Relaxed structures: LuSbN2F2

Superlattices of LuSbN2F2 and LuSbP2F2 were built with (100) interfaces. Each has n planes of N and then n of P, and n was varied. Indices refer to the conventional cell of the ordered crystal (P-4m2). Each stands free: its atoms and lattice relaxed, so the two kinds of layer share one in-plane lattice. The two pure crystals are given unstrained, in the same structure.

LuSbN2F2 (P-4m2), unstable to distortion according to a learned potential, relaxed in PBE (VASP):
{"group": "P-4m2", "cell": {"a": 3.669, "c": 5.755}, "sites": [["F", "2g", 0, 0.5, 0.3294], ["Lu", "1c", 0.5, 0.5, 0.5], ["N", "2g", 0, 0.5, 0.8101], ["Sb", "1a", 0, 0, 0]]}
